Relaxed structures: C7H7NO3S

Hydrostatic pressure was applied to C7H7NO3S. The atoms and the lattice relaxed at each pressure.

C7H7NO3S (P-1), relaxed in r2SCAN+D3(BJ):
{"group": "P-1", "cell": {"a": 6.083, "b": 7.687, "c": 7.95, "alpha": 85.31, "beta": 88.27, "gamma": 87.28}, "sites": [["C", "2i", 0.073, 0.2456, 0.269], ["C", "2i", 0.0901, 0.2901, 0.5617], ["C", "2i", 0.1121, 0.7834, 0.4033], ["C", "2i", 0.1311, 0.8266, 0.6974], ["C", "2i", 0.1846, 0.3061, 0.4], ["C", "2i", 0.2235, 0.8426, 0.5352], ["C", "2i", 0.371, 0.708, 0.9639], ["H", "2i", 0.1445, 0.253, 0.1424], ["H", "2i", 0.181, 0.7952, 0.2764], ["H", "2i", 0.2296, 0.6357, 0.0122], ["H", "2i", 0.3422, 0.3646, 0.3802], ["H", "2i", 0.3801, 0.902, 0.5114], ["H", "2i", 0.4642, 0.6354, 0.8718], ["H", "2i", 0.4721, 0.7396, 0.0667], ["N", "2i", 0.2088, 0.3537, 0.699], ["O", "2i", 0.1252, 0.3396, 0.842], ["O", "2i", 0.3863, 0.419, 0.6654], ["O", "2i", 0.4658, 0.0045, 0.7849], ["S", "2i", 0.2716, 0.9146, 0.865]]}

C7H7NO3S (P-1), relaxed in rVV10:
{"group": "P-1", "cell": {"a": 6.095, "b": 7.706, "c": 7.963, "alpha": 85.65, "beta": 87.61, "gamma": 87.41}, "sites": [["C", "2i", 0.0754, 0.2469, 0.268], ["C", "2i", 0.0904, 0.2907, 0.5628], ["C", "2i", 0.1133, 0.7834, 0.4022], ["C", "2i", 0.1299, 0.8258, 0.6981], ["C", "2i", 0.1865, 0.3073, 0.3998], ["C", "2i", 0.224, 0.8424, 0.535], ["C", "2i", 0.3708, 0.7064, 0.9655], ["H", "2i", 0.1483, 0.2553, 0.1405], ["H", "2i", 0.184, 0.7958, 0.2747], ["H", "2i", 0.2281, 0.6339, 0.0143], ["H", "2i", 0.3449, 0.3664, 0.3795], ["H", "2i", 0.3817, 0.9021, 0.5106], ["H", "2i", 0.4646, 0.6338, 0.8716], ["H", "2i", 0.4719, 0.7387, 0.0682], ["N", "2i", 0.2087, 0.3539, 0.7011], ["O", "2i", 0.1232, 0.3387, 0.8467], ["O", "2i", 0.389, 0.4208, 0.6674], ["O", "2i", 0.468, 0.0057, 0.7851], ["S", "2i", 0.2707, 0.915, 0.8675]]}

C7H7NO3S (P-1), relaxed in r2SCAN+D4:
{"group": "P-1", "cell": {"a": 6.1, "b": 7.721, "c": 7.967, "alpha": 85.28, "beta": 88.43, "gamma": 87.41}, "sites": [["C", "2i", 0.0721, 0.2454, 0.2696], ["C", "2i", 0.0897, 0.29, 0.5616], ["C", "2i", 0.1119, 0.7834, 0.4036], ["C", "2i", 0.1314, 0.8266, 0.6969], ["C", "2i", 0.1837, 0.3058, 0.4002], ["C", "2i", 0.2232, 0.8427, 0.5353], ["C", "2i", 0.3707, 0.709, 0.9635], ["H", "2i", 0.1432, 0.2527, 0.1433], ["H", "2i", 0.1803, 0.7951, 0.277], ["H", "2i", 0.2296, 0.637, 0.0116], ["H", "2i", 0.3409, 0.3643, 0.3805], ["H", "2i", 0.3793, 0.9019, 0.5116], ["H", "2i", 0.4635, 0.6366, 0.8719], ["H", "2i", 0.4716, 0.7406, 0.0662], ["N", "2i", 0.2084, 0.3535, 0.6986], ["O", "2i", 0.1253, 0.3392, 0.8412], ["O", "2i", 0.3852, 0.419, 0.6652], ["O", "2i", 0.4655, 0.0041, 0.7845], ["S", "2i", 0.2718, 0.9146, 0.8642]]}

C7H7NO3S (P-1), at 2 GPa, relaxed in r2SCAN+D3(BJ):
{"group": "P-1", "cell": {"a": 5.926, "b": 7.327, "c": 7.745, "alpha": 85.72, "beta": 86.49, "gamma": 85.48}, "sites": [["C", "2i", 0.0795, 0.2421, 0.2577], ["C", "2i", 0.0899, 0.2898, 0.5579], ["C", "2i", 0.1182, 0.7827, 0.4039], ["C", "2i", 0.1303, 0.8291, 0.7056], ["C", "2i", 0.1905, 0.3038, 0.3912], ["C", "2i", 0.2291, 0.8429, 0.5383], ["C", "2i", 0.3766, 0.698, 0.9692], ["H", "2i", 0.1551, 0.248, 0.1271], ["H", "2i", 0.1917, 0.7933, 0.2731], ["H", "2i", 0.2323, 0.6237, 0.0198], ["H", "2i", 0.3519, 0.3626, 0.3703], ["H", "2i", 0.3901, 0.9014, 0.5125], ["H", "2i", 0.4716, 0.6227, 0.8699], ["H", "2i", 0.4813, 0.7267, 0.0727], ["N", "2i", 0.2083, 0.3553, 0.6964], ["O", "2i", 0.1195, 0.3446, 0.8443], ["O", "2i", 0.3913, 0.4192, 0.6597], ["O", "2i", 0.4703, 0.0088, 0.7898], ["S", "2i", 0.2718, 0.9173, 0.8761]]}

C7H7NO3S (P-1), at 2 GPa, relaxed in rVV10:
{"group": "P-1", "cell": {"a": 5.954, "b": 7.349, "c": 7.792, "alpha": 86.19, "beta": 85.9, "gamma": 85.68}, "sites": [["C", "2i", 0.0805, 0.2436, 0.2561], ["C", "2i", 0.0894, 0.2897, 0.5574], ["C", "2i", 0.1197, 0.7833, 0.4048], ["C", "2i", 0.1299, 0.8284, 0.7073], ["C", "2i", 0.1909, 0.3049, 0.3901], ["C", "2i", 0.2299, 0.8429, 0.5398], ["C", "2i", 0.3759, 0.6958, 0.9704], ["H", "2i", 0.1571, 0.2509, 0.1251], ["H", "2i", 0.1948, 0.7947, 0.274], ["H", "2i", 0.23, 0.6217, 0.0207], ["H", "2i", 0.3528, 0.3642, 0.3689], ["H", "2i", 0.3918, 0.9017, 0.514], ["H", "2i", 0.4713, 0.6205, 0.8697], ["H", "2i", 0.4799, 0.7247, 0.0739], ["N", "2i", 0.2078, 0.3541, 0.6966], ["O", "2i", 0.1176, 0.3417, 0.8466], ["O", "2i", 0.3932, 0.4194, 0.6601], ["O", "2i", 0.4737, 0.0087, 0.7909], ["S", "2i", 0.2719, 0.9173, 0.879]]}

C7H7NO3S (P-1), at 4 GPa, relaxed in r2SCAN+D3(BJ):
{"group": "P-1", "cell": {"a": 5.822, "b": 7.155, "c": 7.623, "alpha": 85.89, "beta": 85.81, "gamma": 84.27}, "sites": [["C", "2i", 0.0836, 0.2397, 0.2542], ["C", "2i", 0.09, 0.2904, 0.5586], ["C", "2i", 0.1211, 0.7819, 0.4015], ["C", "2i", 0.1289, 0.8317, 0.7075], ["C", "2i", 0.1939, 0.303, 0.3892], ["C", "2i", 0.2314, 0.8438, 0.5375], ["C", "2i", 0.3801, 0.6955, 0.9707], ["H", "2i", 0.1613, 0.2449, 0.1213], ["H", "2i", 0.1971, 0.7915, 0.2686], ["H", "2i", 0.2341, 0.62, 0.0221], ["H", "2i", 0.3571, 0.3626, 0.3679], ["H", "2i", 0.3947, 0.9024, 0.5105], ["H", "2i", 0.4773, 0.6188, 0.868], ["H", "2i", 0.4865, 0.7229, 0.0751], ["N", "2i", 0.2078, 0.3585, 0.6976], ["O", "2i", 0.1162, 0.3505, 0.8483], ["O", "2i", 0.3934, 0.4224, 0.659], ["O", "2i", 0.4713, 0.0131, 0.7904], ["S", "2i", 0.2704, 0.9209, 0.8797]]}

C7H7NO3S (P-1), at 4 GPa, relaxed in rVV10:
{"group": "P-1", "cell": {"a": 5.839, "b": 7.206, "c": 7.67, "alpha": 86.3, "beta": 85.47, "gamma": 83.97}, "sites": [["C", "2i", 0.0837, 0.2398, 0.2545], ["C", "2i", 0.0894, 0.2909, 0.5594], ["C", "2i", 0.122, 0.7817, 0.4008], ["C", "2i", 0.1289, 0.8319, 0.7069], ["C", "2i", 0.1937, 0.3034, 0.3896], ["C", "2i", 0.232, 0.8437, 0.5367], ["C", "2i", 0.3808, 0.6956, 0.9711], ["H", "2i", 0.1616, 0.2457, 0.1213], ["H", "2i", 0.1989, 0.7909, 0.2678], ["H", "2i", 0.2335, 0.6204, 0.0201], ["H", "2i", 0.3568, 0.3634, 0.3676], ["H", "2i", 0.3953, 0.9025, 0.5093], ["H", "2i", 0.4815, 0.6191, 0.8683], ["H", "2i", 0.4844, 0.7236, 0.0768], ["N", "2i", 0.2068, 0.3593, 0.6987], ["O", "2i", 0.1142, 0.3513, 0.8513], ["O", "2i", 0.3941, 0.4245, 0.6597], ["O", "2i", 0.4742, 0.0132, 0.7895], ["S", "2i", 0.2702, 0.9222, 0.8802]]}

C7H7NO3S (P-1), at 6 GPa, relaxed in r2SCAN+D3(BJ):
{"group": "P-1", "cell": {"a": 5.735, "b": 7.049, "c": 7.532, "alpha": 86.02, "beta": 85.44, "gamma": 83.14}, "sites": [["C", "2i", 0.0861, 0.2374, 0.2525], ["C", "2i", 0.0895, 0.2911, 0.56], ["C", "2i", 0.1237, 0.7813, 0.399], ["C", "2i", 0.1282, 0.8344, 0.708], ["C", "2i", 0.1958, 0.3024, 0.3886], ["C", "2i", 0.2335, 0.8446, 0.536], ["C", "2i", 0.3834, 0.695, 0.9713], ["H", "2i", 0.165, 0.2421, 0.118], ["H", "2i", 0.2014, 0.7896, 0.2645], ["H", "2i", 0.236, 0.6187, 0.0215], ["H", "2i", 0.3599, 0.3629, 0.3671], ["H", "2i", 0.3982, 0.9034, 0.5082], ["H", "2i", 0.484, 0.6178, 0.8664], ["H", "2i", 0.49, 0.721, 0.0772], ["N", "2i", 0.2063, 0.3619, 0.6991], ["O", "2i", 0.1129, 0.3563, 0.8519], ["O", "2i", 0.3935, 0.4262, 0.6588], ["O", "2i", 0.4719, 0.0166, 0.7901], ["S", "2i", 0.2691, 0.9245, 0.8815]]}

C7H7NO3S (P-1), at 6 GPa, relaxed in rVV10:
{"group": "P-1", "cell": {"a": 5.755, "b": 7.095, "c": 7.588, "alpha": 86.54, "beta": 85.04, "gamma": 82.9}, "sites": [["C", "2i", 0.0861, 0.2386, 0.2525], ["C", "2i", 0.089, 0.2914, 0.5603], ["C", "2i", 0.1244, 0.7814, 0.3989], ["C", "2i", 0.1279, 0.834, 0.708], ["C", "2i", 0.1954, 0.3034, 0.3887], ["C", "2i", 0.2338, 0.8446, 0.5361], ["C", "2i", 0.3835, 0.6947, 0.9716], ["H", "2i", 0.165, 0.2448, 0.1176], ["H", "2i", 0.203, 0.7899, 0.2645], ["H", "2i", 0.2349, 0.6183, 0.0191], ["H", "2i", 0.3592, 0.3648, 0.3666], ["H", "2i", 0.3985, 0.9039, 0.5081], ["H", "2i", 0.4867, 0.7215, 0.0791], ["H", "2i", 0.4882, 0.618, 0.8667], ["N", "2i", 0.2056, 0.362, 0.6998], ["O", "2i", 0.111, 0.3562, 0.8544], ["O", "2i", 0.3945, 0.4275, 0.6594], ["O", "2i", 0.4743, 0.0163, 0.7898], ["S", "2i", 0.2683, 0.9254, 0.8826]]}

C7H7NO3S (P-1), at 6 GPa, relaxed in r2SCAN+D4:
{"group": "P-1", "cell": {"a": 5.738, "b": 7.063, "c": 7.54, "alpha": 86.0, "beta": 85.53, "gamma": 83.14}, "sites": [["C", "2i", 0.0854, 0.2375, 0.2531], ["C", "2i", 0.0892, 0.2911, 0.56], ["C", "2i", 0.1236, 0.7813, 0.3989], ["C", "2i", 0.1286, 0.8342, 0.7074], ["C", "2i", 0.1952, 0.3024, 0.3889], ["C", "2i", 0.2335, 0.8446, 0.5357], ["C", "2i", 0.3835, 0.6954, 0.971], ["H", "2i", 0.164, 0.2421, 0.1187], ["H", "2i", 0.2009, 0.7896, 0.2646], ["H", "2i", 0.2361, 0.6191, 0.0205], ["H", "2i", 0.3592, 0.3629, 0.3673], ["H", "2i", 0.3979, 0.9034, 0.508], ["H", "2i", 0.485, 0.6183, 0.8668], ["H", "2i", 0.4892, 0.7214, 0.0774], ["N", "2i", 0.2061, 0.3619, 0.699], ["O", "2i", 0.113, 0.356, 0.8516], ["O", "2i", 0.3928, 0.4264, 0.6588], ["O", "2i", 0.4721, 0.0163, 0.7899], ["S", "2i", 0.2694, 0.9243, 0.8807]]}
